Relaxed structures: BaCaSr4In2O2

Shear strain was applied to BaCaSr4In2O2 between [001] and [100]. The strain is the decrease of the right angle between them, in hundredths of a radian. Indices refer to the conventional cell of the ordered crystal (I4/mmm). Only the atoms relaxed in the strained cells.

BaCaSr4In2O2 (I4/mmm), relaxed in vdW-DF3-opt1 (Quantum ESPRESSO):
{"group": "I4/mmm", "cell": {"a": 7.204, "c": 10.4}, "sites": [["Ba", "2b", 0, 0, 0.5], ["Ca", "2a", 0, 0, 0], ["In", "4c", 0, 0.5, 0], ["O", "4e", 0, 0, 0.2329], ["Sr", "8f", 0.25, 0.25, 0.25]]}

BaCaSr4In2O2 (I4/mmm), relaxed in r2SCAN+D3(BJ) (our DFT code):
{"group": "I4/mmm", "cell": {"a": 7.27, "c": 10.408}, "sites": [["Ba", "2b", 0, 0, 0.5], ["Ca", "2a", 0, 0, 0], ["In", "4c", 0, 0.5, 0], ["O", "4e", 0, 0, 0.2342], ["Sr", "8f", 0.25, 0.25, 0.25]]}

BaCaSr4In2O2 (I4/mmm), +1.12% shear strain between [001] and [100], relaxed in r2SCAN (our DFT code):
{"group": "C2/m", "cell": {"a": 12.722, "b": 7.302, "c": 7.302, "beta": 124.38}, "sites": [["Ba", "2d", 0, 0.5, 0.5], ["Ca", "2a", 0, 0, 0], ["In", "2b", 0, 0.5, 0], ["In", "2c", 0, 0, 0.5], ["O", "4i", 0.2343, 0, 0.2342], ["Sr", "4e", 0.25, 0.25, 0], ["Sr", "4f", 0.25, 0.25, 0.5]]}

BaCaSr4In2O2 (I4/mmm), +1.12% shear strain between [001] and [100], relaxed in PBEsol (our DFT code):
{"group": "C2/m", "cell": {"a": 12.576, "b": 7.213, "c": 7.213, "beta": 124.35}, "sites": [["Ba", "2d", 0, 0.5, 0.5], ["Ca", "2a", 0, 0, 0], ["In", "2b", 0, 0.5, 0], ["In", "2c", 0, 0, 0.5], ["O", "4i", 0.2343, 0, 0.2343], ["Sr", "4e", 0.25, 0.25, 0], ["Sr", "4f", 0.25, 0.25, 0.5]]}

BaCaSr4In2O2 (I4/mmm), +1.12% shear strain between [001] and [100], relaxed in r2SCAN+D3(BJ) (our DFT code):
{"group": "C2/m", "cell": {"a": 12.63, "b": 7.269, "c": 7.269, "beta": 124.49}, "sites": [["Ba", "2d", 0, 0.5, 0.5], ["Ca", "2a", 0, 0, 0], ["In", "2b", 0, 0.5, 0], ["In", "2c", 0, 0, 0.5], ["O", "4i", 0.2342, 0, 0.2342], ["Sr", "4e", 0.25, 0.25, 0], ["Sr", "4f", 0.25, 0.25, 0.5]]}

BaCaSr4In2O2 (I4/mmm), +2.25% shear strain between [001] and [100], relaxed in r2SCAN (our DFT code):
{"group": "C2/m", "cell": {"a": 12.654, "b": 7.302, "c": 7.303, "beta": 123.95}, "sites": [["Ba", "2d", 0, 0.5, 0.5], ["Ca", "2a", 0, 0, 0], ["In", "2b", 0, 0.5, 0], ["In", "2c", 0, 0, 0.5], ["O", "4i", 0.2343, 0, 0.2341], ["Sr", "4e", 0.25, 0.25, 0], ["Sr", "4f", 0.25, 0.25, 0.5]]}

BaCaSr4In2O2 (I4/mmm), +2.25% shear strain between [001] and [100], relaxed in PBEsol (our DFT code):
{"group": "C2/m", "cell": {"a": 12.509, "b": 7.213, "c": 7.213, "beta": 123.92}, "sites": [["Ba", "2d", 0, 0.5, 0.5], ["Ca", "2a", 0, 0, 0], ["In", "2b", 0, 0.5, 0], ["In", "2c", 0, 0, 0.5], ["O", "4i", 0.2343, 0, 0.2342], ["Sr", "4e", 0.25, 0.25, 0], ["Sr", "4f", 0.25, 0.25, 0.5]]}

BaCaSr4In2O2 (I4/mmm), +2.25% shear strain between [001] and [100], relaxed in r2SCAN+D3(BJ) (our DFT code):
{"group": "C2/m", "cell": {"a": 12.563, "b": 7.269, "c": 7.27, "beta": 124.06}, "sites": [["Ba", "2d", 0, 0.5, 0.5], ["Ca", "2a", 0, 0, 0], ["In", "2b", 0, 0.5, 0], ["In", "2c", 0, 0, 0.5], ["O", "4i", 0.2342, 0, 0.2341], ["Sr", "4e", 0.25, 0.25, 0], ["Sr", "4f", 0.25, 0.25, 0.5]]}

BaCaSr4In2O2 (I4/mmm), +3.38% shear strain between [001] and [100], relaxed in r2SCAN (our DFT code):
{"group": "C2/m", "cell": {"a": 12.587, "b": 7.302, "c": 7.303, "beta": 123.51}, "sites": [["Ba", "2d", 0, 0.5, 0.5], ["Ca", "2a", 0, 0, 0], ["In", "2b", 0, 0.5, 0], ["In", "2c", 0, 0, 0.5], ["O", "4i", 0.2343, 0, 0.234], ["Sr", "4e", 0.25, 0.25, 0], ["Sr", "4f", 0.25, 0.25, 0.5]]}

BaCaSr4In2O2 (I4/mmm), +3.38% shear strain between [001] and [100], relaxed in PBEsol (our DFT code):
{"group": "C2/m", "cell": {"a": 12.442, "b": 7.213, "c": 7.214, "beta": 123.48}, "sites": [["Ba", "2d", 0, 0.5, 0.5], ["Ca", "2a", 0, 0, 0], ["In", "2b", 0, 0.5, 0], ["In", "2c", 0, 0, 0.5], ["O", "4i", 0.2343, 0, 0.2341], ["Sr", "4e", 0.25, 0.25, 0], ["Sr", "4f", 0.25, 0.25, 0.5]]}

BaCaSr4In2O2 (I4/mmm), +3.38% shear strain between [001] and [100], relaxed in vdW-DF3-opt1 (Quantum ESPRESSO):
{"group": "C2/m", "cell": {"a": 12.451, "b": 7.204, "c": 7.205, "beta": 123.4}, "sites": [["Ba", "2d", 0, 0.5, 0.5], ["Ca", "2a", 0, 0, 0], ["In", "2b", 0, 0.5, 0], ["In", "2c", 0, 0, 0.5], ["O", "4i", 0.2329, 0, 0.2328], ["Sr", "4e", 0.25, 0.25, 0], ["Sr", "4f", 0.25, 0.25, 0.5]]}

BaCaSr4In2O2 (I4/mmm), +3.38% shear strain between [001] and [100], relaxed in r2SCAN+D3(BJ) (our DFT code):
{"group": "C2/m", "cell": {"a": 12.496, "b": 7.269, "c": 7.27, "beta": 123.62}, "sites": [["Ba", "2d", 0, 0.5, 0.5], ["Ca", "2a", 0, 0, 0], ["In", "2b", 0, 0.5, 0], ["In", "2c", 0, 0, 0.5], ["O", "4i", 0.2342, 0, 0.234], ["Sr", "4e", 0.25, 0.25, 0], ["Sr", "4f", 0.25, 0.25, 0.5]]}

BaCaSr4In2O2 (I4/mmm), +3.38% shear strain between [001] and [100], relaxed in HSE06 (our DFT code):
{"group": "C2/m", "cell": {"a": 12.703, "b": 7.272, "c": 7.273, "beta": 122.97}, "sites": [["Ba", "2d", 0, 0.5, 0.5], ["Ca", "2a", 0, 0, 0], ["In", "2b", 0, 0.5, 0], ["In", "2c", 0, 0, 0.5], ["O", "4i", 0.2348, 0, 0.2346], ["Sr", "4e", 0.25, 0.25, 0], ["Sr", "4f", 0.25, 0.25, 0.5]]}
